Relaxed structures: C9H3BCl4F2N2

Hydrostatic pressure was applied to C9H3BCl4F2N2. The atoms and the lattice relaxed at each pressure.

C9H3BCl4F2N2 (P-1), relaxed in r2SCAN+D3(BJ):
{"group": "P-1", "cell": {"a": 7.588, "b": 8.143, "c": 11.146, "alpha": 69.0, "beta": 87.31, "gamma": 63.83}, "sites": [["B", "2i", 0.4519, 0.6264, 0.6588], ["C", "2i", 0.1832, 0.2317, 0.5316], ["C", "2i", 0.1882, 0.1567, 0.4374], ["C", "2i", 0.2635, 0.7336, 0.9561], ["C", "2i", 0.276, 0.6499, 0.863], ["C", "2i", 0.3124, 0.3186, 0.5075], ["C", "2i", 0.323, 0.1992, 0.3563], ["C", "2i", 0.3888, 0.1558, 0.2478], ["C", "2i", 0.3897, 0.8197, 0.9299], ["C", "2i", 0.4755, 0.7878, 0.8208], ["Cl", "2i", 0.045, 0.2217, 0.6571], ["Cl", "2i", 0.1168, 0.7277, 0.076], ["Cl", "2i", 0.1571, 0.5214, 0.8541], ["Cl", "2i", 0.3037, 0.0256, 0.1984], ["F", "2i", 0.281, 0.7187, 0.5722], ["F", "2i", 0.4666, 0.576, 0.305], ["H", "2i", 0.1081, 0.0806, 0.4273], ["H", "2i", 0.3464, 0.3909, 0.5607], ["H", "2i", 0.4171, 0.8963, 0.9822], ["N", "2i", 0.396, 0.2987, 0.4017], ["N", "2i", 0.4026, 0.6833, 0.781]]}

C9H3BCl4F2N2 (P-1), relaxed in rVV10:
{"group": "P-1", "cell": {"a": 7.554, "b": 8.085, "c": 11.114, "alpha": 69.03, "beta": 87.75, "gamma": 63.98}, "sites": [["B", "2i", 0.4501, 0.6271, 0.6589], ["C", "2i", 0.1797, 0.2314, 0.5311], ["C", "2i", 0.1833, 0.1573, 0.4354], ["C", "2i", 0.261, 0.7359, 0.958], ["C", "2i", 0.2733, 0.6503, 0.8648], ["C", "2i", 0.3113, 0.318, 0.5082], ["C", "2i", 0.32, 0.1992, 0.3545], ["C", "2i", 0.3863, 0.1549, 0.2455], ["C", "2i", 0.3885, 0.8229, 0.932], ["C", "2i", 0.4752, 0.7901, 0.8224], ["Cl", "2i", 0.04, 0.2204, 0.6575], ["Cl", "2i", 0.1126, 0.7313, 0.0789], ["Cl", "2i", 0.154, 0.5177, 0.8567], ["Cl", "2i", 0.2973, 0.0251, 0.1942], ["F", "2i", 0.2756, 0.722, 0.5701], ["F", "2i", 0.4685, 0.5796, 0.3042], ["H", "2i", 0.1012, 0.0814, 0.4244], ["H", "2i", 0.347, 0.3893, 0.5631], ["H", "2i", 0.4164, 0.9006, 0.9847], ["N", "2i", 0.3957, 0.2983, 0.4016], ["N", "2i", 0.4011, 0.6841, 0.7822]]}

C9H3BCl4F2N2 (P-1), relaxed in r2SCAN+D4:
{"group": "P-1", "cell": {"a": 7.6, "b": 8.178, "c": 11.152, "alpha": 68.92, "beta": 87.22, "gamma": 63.75}, "sites": [["B", "2i", 0.452, 0.626, 0.6584], ["C", "2i", 0.1839, 0.2321, 0.5321], ["C", "2i", 0.19, 0.1567, 0.4384], ["C", "2i", 0.2634, 0.7331, 0.9554], ["C", "2i", 0.2761, 0.6498, 0.8624], ["C", "2i", 0.3122, 0.3193, 0.5076], ["C", "2i", 0.3244, 0.1993, 0.3573], ["C", "2i", 0.389, 0.819, 0.929], ["C", "2i", 0.3904, 0.1559, 0.2489], ["C", "2i", 0.4746, 0.7873, 0.8199], ["Cl", "2i", 0.0455, 0.2226, 0.6574], ["Cl", "2i", 0.1168, 0.7271, 0.0753], ["Cl", "2i", 0.1572, 0.5221, 0.8537], ["Cl", "2i", 0.3067, 0.0252, 0.2001], ["F", "2i", 0.2814, 0.718, 0.5717], ["F", "2i", 0.4662, 0.5758, 0.3051], ["H", "2i", 0.1107, 0.0801, 0.4286], ["H", "2i", 0.3451, 0.3921, 0.5605], ["H", "2i", 0.4161, 0.8956, 0.981], ["N", "2i", 0.3962, 0.2992, 0.4022], ["N", "2i", 0.4024, 0.6831, 0.7804]]}

C9H3BCl4F2N2 (P-1), relaxed in HSE06+D3(BJ):
{"group": "P-1", "cell": {"a": 7.644, "b": 8.191, "c": 11.187, "alpha": 69.16, "beta": 87.06, "gamma": 64.19}, "sites": [["B", "2i", 0.4515, 0.6266, 0.6588], ["C", "2i", 0.1857, 0.2325, 0.5307], ["C", "2i", 0.1918, 0.1575, 0.4373], ["C", "2i", 0.2636, 0.733, 0.9544], ["C", "2i", 0.2767, 0.6496, 0.8618], ["C", "2i", 0.3134, 0.3198, 0.5058], ["C", "2i", 0.3252, 0.2003, 0.3562], ["C", "2i", 0.3889, 0.8185, 0.9282], ["C", "2i", 0.3908, 0.1568, 0.2484], ["C", "2i", 0.4744, 0.7866, 0.8197], ["Cl", "2i", 0.0488, 0.2225, 0.6556], ["Cl", "2i", 0.1174, 0.7275, 0.0734], ["Cl", "2i", 0.1578, 0.5228, 0.853], ["Cl", "2i", 0.3072, 0.0274, 0.1992], ["F", "2i", 0.2838, 0.7186, 0.573], ["F", "2i", 0.4702, 0.5728, 0.3063], ["H", "2i", 0.113, 0.0805, 0.4277], ["H", "2i", 0.3467, 0.3922, 0.5587], ["H", "2i", 0.4159, 0.895, 0.9801], ["N", "2i", 0.3963, 0.2999, 0.401], ["N", "2i", 0.4024, 0.6827, 0.7807]]}

C9H3BCl4F2N2 (P-1), at 1.5 GPa, relaxed in r2SCAN+D3(BJ):
{"group": "P-1", "cell": {"a": 7.481, "b": 7.575, "c": 10.948, "alpha": 87.33, "beta": 70.37, "gamma": 63.07}, "sites": [["B", "2i", 0.3751, 0.535, 0.3523], ["C", "2i", 0.1619, 0.3666, 0.2408], ["C", "2i", 0.1654, 0.1583, 0.4295], ["C", "2i", 0.1767, 0.6022, 0.0688], ["C", "2i", 0.2035, 0.3007, 0.3532], ["C", "2i", 0.2087, 0.5144, 0.1802], ["C", "2i", 0.2248, 0.1648, 0.535], ["C", "2i", 0.268, 0.7292, 0.0472], ["C", "2i", 0.3, 0.3071, 0.5218], ["C", "2i", 0.3556, 0.7143, 0.1452], ["Cl", "2i", 0.053, 0.2625, 0.1733], ["Cl", "2i", 0.2085, 0.0274, 0.6623], ["Cl", "2i", 0.2794, 0.8741, 0.9247], ["Cl", "2i", 0.4971, 0.1776, 0.8423], ["F", "2i", 0.2827, 0.7064, 0.438], ["F", "2i", 0.4048, 0.5565, 0.6818], ["H", "2i", 0.0987, 0.0682, 0.4099], ["H", "2i", 0.0992, 0.574, 0.0111], ["H", "2i", 0.3616, 0.3507, 0.5844], ["N", "2i", 0.2867, 0.3888, 0.4122], ["N", "2i", 0.3159, 0.5881, 0.2267]]}

C9H3BCl4F2N2 (P-1), at 1.5 GPa, relaxed in rVV10:
{"group": "P-1", "cell": {"a": 7.363, "b": 7.626, "c": 10.979, "alpha": 87.32, "beta": 70.56, "gamma": 63.26}, "sites": [["B", "2i", 0.3755, 0.5337, 0.3538], ["C", "2i", 0.163, 0.3624, 0.2391], ["C", "2i", 0.1675, 0.1524, 0.4276], ["C", "2i", 0.1756, 0.601, 0.0682], ["C", "2i", 0.2041, 0.2968, 0.3522], ["C", "2i", 0.2075, 0.5128, 0.18], ["C", "2i", 0.2237, 0.1612, 0.5351], ["C", "2i", 0.2681, 0.7286, 0.0474], ["C", "2i", 0.296, 0.3063, 0.5243], ["C", "2i", 0.3571, 0.7137, 0.1459], ["Cl", "2i", 0.06, 0.2529, 0.1673], ["Cl", "2i", 0.2058, 0.0232, 0.6631], ["Cl", "2i", 0.2799, 0.874, 0.924], ["Cl", "2i", 0.49, 0.1795, 0.8412], ["F", "2i", 0.2826, 0.7057, 0.44], ["F", "2i", 0.3981, 0.5588, 0.6803], ["H", "2i", 0.0978, 0.5723, 0.0092], ["H", "2i", 0.103, 0.06, 0.4062], ["H", "2i", 0.3549, 0.352, 0.5889], ["N", "2i", 0.2841, 0.3881, 0.4138], ["N", "2i", 0.316, 0.5873, 0.2276]]}

C9H3BCl4F2N2 (P-1), at 1.5 GPa, relaxed in r2SCAN+D4:
{"group": "P-1", "cell": {"a": 7.505, "b": 7.575, "c": 10.946, "alpha": 87.33, "beta": 70.33, "gamma": 63.08}, "sites": [["B", "2i", 0.3751, 0.5352, 0.3522], ["C", "2i", 0.1618, 0.3673, 0.2411], ["C", "2i", 0.1649, 0.1592, 0.4297], ["C", "2i", 0.1772, 0.6022, 0.0689], ["C", "2i", 0.2034, 0.3014, 0.3534], ["C", "2i", 0.2092, 0.5146, 0.1802], ["C", "2i", 0.2248, 0.1652, 0.5349], ["C", "2i", 0.268, 0.7292, 0.0472], ["C", "2i", 0.3005, 0.3068, 0.5215], ["C", "2i", 0.3553, 0.7143, 0.1451], ["Cl", "2i", 0.052, 0.2641, 0.1741], ["Cl", "2i", 0.2086, 0.0278, 0.6622], ["Cl", "2i", 0.2792, 0.8743, 0.9248], ["Cl", "2i", 0.4984, 0.177, 0.8424], ["F", "2i", 0.2827, 0.7065, 0.438], ["F", "2i", 0.4056, 0.5561, 0.6819], ["H", "2i", 0.0978, 0.0697, 0.4103], ["H", "2i", 0.0998, 0.574, 0.0113], ["H", "2i", 0.3626, 0.3498, 0.5839], ["N", "2i", 0.2871, 0.3887, 0.412], ["N", "2i", 0.316, 0.5881, 0.2267]]}

C9H3BCl4F2N2 (P-1), at 1.5 GPa, relaxed in HSE06+D3(BJ):
{"group": "P-1", "cell": {"a": 7.545, "b": 7.583, "c": 10.962, "alpha": 87.2, "beta": 70.37, "gamma": 63.32}, "sites": [["B", "2i", 0.3757, 0.536, 0.3502], ["C", "2i", 0.1629, 0.3685, 0.2403], ["C", "2i", 0.1645, 0.1626, 0.4295], ["C", "2i", 0.1792, 0.6027, 0.0683], ["C", "2i", 0.2046, 0.3031, 0.3522], ["C", "2i", 0.2114, 0.5147, 0.1792], ["C", "2i", 0.225, 0.1678, 0.5339], ["C", "2i", 0.2689, 0.7301, 0.0468], ["C", "2i", 0.303, 0.3077, 0.5189], ["C", "2i", 0.3559, 0.7149, 0.1442], ["Cl", "2i", 0.0511, 0.2677, 0.1749], ["Cl", "2i", 0.2073, 0.0322, 0.6614], ["Cl", "2i", 0.2781, 0.8766, 0.9257], ["Cl", "2i", 0.499, 0.8253, 0.1573], ["F", "2i", 0.2823, 0.706, 0.4357], ["F", "2i", 0.4076, 0.5521, 0.683], ["H", "2i", 0.096, 0.0741, 0.4109], ["H", "2i", 0.1017, 0.5748, 0.011], ["H", "2i", 0.3657, 0.3502, 0.5807], ["N", "2i", 0.2902, 0.3883, 0.4097], ["N", "2i", 0.3176, 0.5884, 0.2249]]}

C9H3BCl4F2N2 (P-1), at 3 GPa, relaxed in r2SCAN+D3(BJ):
{"group": "P-1", "cell": {"a": 7.053, "b": 7.564, "c": 10.908, "alpha": 87.18, "beta": 71.37, "gamma": 62.4}, "sites": [["B", "2i", 0.3784, 0.5294, 0.3574], ["C", "2i", 0.1641, 0.3578, 0.2384], ["C", "2i", 0.1712, 0.1452, 0.4261], ["C", "2i", 0.1716, 0.6016, 0.0701], ["C", "2i", 0.2038, 0.5126, 0.1822], ["C", "2i", 0.2057, 0.292, 0.3523], ["C", "2i", 0.2216, 0.1581, 0.5364], ["C", "2i", 0.269, 0.7275, 0.0503], ["C", "2i", 0.2887, 0.3078, 0.5284], ["C", "2i", 0.3616, 0.7095, 0.1499], ["Cl", "2i", 0.0732, 0.2412, 0.1607], ["Cl", "2i", 0.2034, 0.0214, 0.6641], ["Cl", "2i", 0.2852, 0.8707, 0.9267], ["Cl", "2i", 0.4743, 0.1929, 0.8353], ["F", "2i", 0.2874, 0.7014, 0.4408], ["F", "2i", 0.3881, 0.5697, 0.6755], ["H", "2i", 0.0918, 0.574, 0.0099], ["H", "2i", 0.1095, 0.0502, 0.4024], ["H", "2i", 0.3435, 0.3565, 0.5953], ["N", "2i", 0.279, 0.3883, 0.4173], ["N", "2i", 0.3161, 0.5848, 0.2312]]}

C9H3BCl4F2N2 (P-1), at 3 GPa, relaxed in rVV10:
{"group": "P-1", "cell": {"a": 7.01, "b": 7.602, "c": 10.939, "alpha": 75.81, "beta": 71.41, "gamma": 62.55}, "sites": [["B", "2i", 0.0921, 0.5288, 0.642], ["C", "2i", 0.0033, 0.7276, 0.9498], ["C", "2i", 0.0725, 0.2902, 0.1499], ["C", "2i", 0.2278, 0.6013, 0.9304], ["C", "2i", 0.2849, 0.5117, 0.8181], ["C", "2i", 0.3147, 0.858, 0.4253], ["C", "2i", 0.3773, 0.8442, 0.5366], ["C", "2i", 0.4061, 0.3067, 0.4702], ["C", "2i", 0.4796, 0.3556, 0.7624], ["C", "2i", 0.4962, 0.7103, 0.3518], ["Cl", "2i", 0.1568, 0.1281, 0.926], ["Cl", "2i", 0.2203, 0.9811, 0.6653], ["Cl", "2i", 0.3129, 0.7637, 0.1578], ["Cl", "2i", 0.3375, 0.1928, 0.1648], ["F", "2i", 0.0108, 0.702, 0.5577], ["F", "2i", 0.0467, 0.5706, 0.3246], ["H", "2i", 0.1578, 0.9543, 0.4008], ["H", "2i", 0.3034, 0.3565, 0.402], ["H", "2i", 0.3357, 0.5737, 0.9912], ["N", "2i", 0.0988, 0.5845, 0.7686], ["N", "2i", 0.3338, 0.3874, 0.5819]]}

C9H3BCl4F2N2 (P-1), at 3 GPa, relaxed in r2SCAN+D4:
{"group": "P-1", "cell": {"a": 7.065, "b": 7.564, "c": 10.907, "alpha": 87.17, "beta": 71.38, "gamma": 62.42}, "sites": [["B", "2i", 0.3783, 0.5295, 0.3574], ["C", "2i", 0.164, 0.3582, 0.2386], ["C", "2i", 0.1708, 0.1458, 0.4261], ["C", "2i", 0.172, 0.6014, 0.0701], ["C", "2i", 0.2042, 0.5126, 0.1822], ["C", "2i", 0.2055, 0.2924, 0.3524], ["C", "2i", 0.2216, 0.1583, 0.5362], ["C", "2i", 0.2689, 0.7273, 0.0503], ["C", "2i", 0.289, 0.3076, 0.5281], ["C", "2i", 0.3612, 0.7094, 0.1498], ["Cl", "2i", 0.0723, 0.2422, 0.1612], ["Cl", "2i", 0.2036, 0.0216, 0.664], ["Cl", "2i", 0.285, 0.8706, 0.9268], ["Cl", "2i", 0.4754, 0.1923, 0.8355], ["F", "2i", 0.2872, 0.7015, 0.4408], ["F", "2i", 0.3888, 0.5694, 0.6754], ["H", "2i", 0.0923, 0.5738, 0.01], ["H", "2i", 0.1089, 0.0511, 0.4025], ["H", "2i", 0.3441, 0.3559, 0.595], ["N", "2i", 0.2792, 0.3883, 0.4172], ["N", "2i", 0.3162, 0.5847, 0.2312]]}

C9H3BCl4F2N2 (P-1), at 3 GPa, relaxed in HSE06+D3(BJ):
{"group": "P-1", "cell": {"a": 7.107, "b": 7.566, "c": 10.894, "alpha": 87.1, "beta": 71.2, "gamma": 62.78}, "sites": [["B", "2i", 0.3788, 0.5301, 0.3552], ["C", "2i", 0.1654, 0.3583, 0.2375], ["C", "2i", 0.17, 0.1483, 0.4261], ["C", "2i", 0.1744, 0.601, 0.0689], ["C", "2i", 0.2065, 0.2935, 0.3512], ["C", "2i", 0.2072, 0.5117, 0.1806], ["C", "2i", 0.2217, 0.1601, 0.5356], ["C", "2i", 0.2697, 0.728, 0.0492], ["C", "2i", 0.2913, 0.3081, 0.5259], ["C", "2i", 0.3614, 0.7103, 0.1484], ["Cl", "2i", 0.0704, 0.245, 0.162], ["Cl", "2i", 0.2023, 0.0249, 0.6637], ["Cl", "2i", 0.2833, 0.8729, 0.9267], ["Cl", "2i", 0.4798, 0.1884, 0.8363], ["F", "2i", 0.2869, 0.7009, 0.4388], ["F", "2i", 0.3911, 0.5656, 0.6771], ["H", "2i", 0.0947, 0.5735, 0.009], ["H", "2i", 0.1071, 0.0541, 0.4031], ["H", "2i", 0.3471, 0.3562, 0.5923], ["N", "2i", 0.2822, 0.3874, 0.415], ["N", "2i", 0.3179, 0.5846, 0.229]]}
